Relaxed structures: TiMo

One point defect at a time was put into TiMo: Ti vacancy (next to 8 Mo and 6 Ti); Mo vacancy (8-fold site); Ti-on-Mo antisite (8-fold site). The perfect cell has 32 atoms. Its lattice was held, and the atoms relaxed.

TiMo (Pmmn), relaxed in r2SCAN:
{"group": "Pmmn", "origin": 2, "cell": {"a": 3.161, "b": 4.469, "c": 9.111}, "sites": [["Mo", "2a", 0.25, 0.25, 0.4932], ["Mo", "2b", 0.25, 0.75, 0.741], ["Ti", "2a", 0.25, 0.25, 0.0259], ["Ti", "2b", 0.25, 0.75, 0.2528]]}

A neutral Ti vacancy (next to 8 Mo and 6 Ti) in TiMo (Pmmn), 32-atom cell, relaxed in r2SCAN:
{"group": "Fmm2", "cell": {"a": 8.938, "b": 12.646, "c": 18.222}, "sites": [["Mo", "4a", 0, 0, 0.1196], ["Mo", "4a", 0, 0, 0.6213], ["Mo", "8b", 0.25, 0.25, 0.4955], ["Mo", "8c", 0, 0.1238, 0.0023], ["Mo", "8c", 0, 0.1257, 0.5024], ["Mo", "8c", 0, 0.2492, 0.621], ["Mo", "8d", 0.249, 0, 0.997], ["Mo", "16e", 0.2435, 0.1232, 0.8807], ["Ti", "4a", 0, 0, 0.3763], ["Ti", "8b", 0.25, 0.25, 0.2647], ["Ti", "8c", 0, 0.1258, 0.2375], ["Ti", "8c", 0, 0.1263, 0.7385], ["Ti", "8c", 0, 0.2485, 0.3771], ["Ti", "8d", 0.2416, 0, 0.2596], ["Ti", "16e", 0.2497, 0.1261, 0.1232]]}

A neutral Ti vacancy (next to 8 Mo and 6 Ti) in TiMo (Pmmn), 32-atom cell, relaxed in PBEsol:
{"group": "Fmm2", "cell": {"a": 8.872, "b": 12.531, "c": 18.049}, "sites": [["Mo", "4a", 0, 0, 0.1201], ["Mo", "4a", 0, 0, 0.6217], ["Mo", "8b", 0.25, 0.25, 0.4959], ["Mo", "8c", 0, 0.1238, 0.0019], ["Mo", "8c", 0, 0.1258, 0.5023], ["Mo", "8c", 0, 0.249, 0.6218], ["Mo", "8d", 0.2492, 0, 0.997], ["Mo", "16e", 0.2439, 0.1234, 0.8796], ["Ti", "4a", 0, 0, 0.376], ["Ti", "8b", 0.25, 0.25, 0.2636], ["Ti", "8c", 0, 0.1247, 0.7404], ["Ti", "8c", 0, 0.1255, 0.2391], ["Ti", "8c", 0, 0.2488, 0.3772], ["Ti", "8d", 0.2418, 0, 0.2584], ["Ti", "16e", 0.2496, 0.1261, 0.1231]]}

A neutral Mo vacancy (8-fold site) in TiMo (Pmmn), 32-atom cell, relaxed in r2SCAN:
{"group": "Fmm2", "cell": {"a": 8.938, "b": 12.646, "c": 18.222}, "sites": [["Mo", "4a", 0, 0, 0.6197], ["Mo", "8b", 0.25, 0.25, 0.4976], ["Mo", "8c", 0, 0.1234, 0.0077], ["Mo", "8c", 0, 0.1264, 0.5032], ["Mo", "8c", 0, 0.2499, 0.6212], ["Mo", "8d", 0.2495, 0, 0.4967], ["Mo", "16e", 0.2482, 0.1257, 0.8805], ["Ti", "4a", 0, 0, 0.3739], ["Ti", "4a", 0, 0, 0.8784], ["Ti", "8b", 0.25, 0.25, 0.2609], ["Ti", "8c", 0, 0.1138, 0.2324], ["Ti", "8c", 0, 0.128, 0.7356], ["Ti", "8c", 0, 0.2483, 0.3756], ["Ti", "8d", 0.2397, 0, 0.7652], ["Ti", "16e", 0.2493, 0.1234, 0.1233]]}

A neutral Mo vacancy (8-fold site) in TiMo (Pmmn), 32-atom cell, relaxed in PBEsol:
{"group": "Fmm2", "cell": {"a": 8.872, "b": 12.531, "c": 18.049}, "sites": [["Mo", "4a", 0, 0, 0.6203], ["Mo", "8b", 0.25, 0.25, 0.4979], ["Mo", "8c", 0, 0.1231, 0.0076], ["Mo", "8c", 0, 0.1263, 0.503], ["Mo", "8c", 0, 0.2495, 0.6216], ["Mo", "8d", 0.2495, 0, 0.4968], ["Mo", "16e", 0.2483, 0.1258, 0.8801], ["Ti", "4a", 0, 0, 0.374], ["Ti", "4a", 0, 0, 0.8782], ["Ti", "8b", 0.25, 0.25, 0.2598], ["Ti", "8c", 0, 0.1136, 0.2329], ["Ti", "8c", 0, 0.1281, 0.7368], ["Ti", "8c", 0, 0.2484, 0.3757], ["Ti", "8d", 0.2398, 0, 0.7641], ["Ti", "16e", 0.2486, 0.1231, 0.1235]]}

A neutral Ti-on-Mo antisite (8-fold site) in TiMo (Pmmn), 32-atom cell, relaxed in r2SCAN:
{"group": "Fmm2", "cell": {"a": 8.938, "b": 12.646, "c": 18.222}, "sites": [["Mo", "4a", 0, 0, 0.6205], ["Mo", "8b", 0.25, 0.25, 0.4966], ["Mo", "8c", 0, 0.1243, 0.5037], ["Mo", "8c", 0, 0.1267, 0.001], ["Mo", "8c", 0, 0.2464, 0.1206], ["Mo", "8d", 0.2484, 0, 0.9971], ["Mo", "16e", 0.2488, 0.1249, 0.3797], ["Ti", "4a", 0, 0, 0.1126], ["Ti", "4a", 0, 0, 0.3764], ["Ti", "4a", 0, 0, 0.8761], ["Ti", "8b", 0.25, 0.25, 0.2638], ["Ti", "8c", 0, 0.1242, 0.2389], ["Ti", "8c", 0, 0.1263, 0.7375], ["Ti", "8c", 0, 0.2496, 0.8771], ["Ti", "8d", 0.2477, 0, 0.7631], ["Ti", "16e", 0.2452, 0.1271, 0.6243]]}

A neutral Ti-on-Mo antisite (8-fold site) in TiMo (Pmmn), 32-atom cell, relaxed in PBEsol:
{"group": "Fmm2", "cell": {"a": 8.872, "b": 12.531, "c": 18.049}, "sites": [["Mo", "4a", 0, 0, 0.621], ["Mo", "8b", 0.25, 0.25, 0.4969], ["Mo", "8c", 0, 0.1243, 0.5033], ["Mo", "8c", 0, 0.1263, 0.0011], ["Mo", "8c", 0, 0.2471, 0.1208], ["Mo", "8d", 0.2484, 0, 0.9972], ["Mo", "16e", 0.2489, 0.1248, 0.3791], ["Ti", "4a", 0, 0, 0.1145], ["Ti", "4a", 0, 0, 0.3763], ["Ti", "4a", 0, 0, 0.876], ["Ti", "8b", 0.25, 0.25, 0.2627], ["Ti", "8c", 0, 0.1252, 0.2398], ["Ti", "8c", 0, 0.1261, 0.7387], ["Ti", "8c", 0, 0.2496, 0.8769], ["Ti", "8d", 0.2486, 0, 0.7618], ["Ti", "16e", 0.2457, 0.127, 0.6243]]}
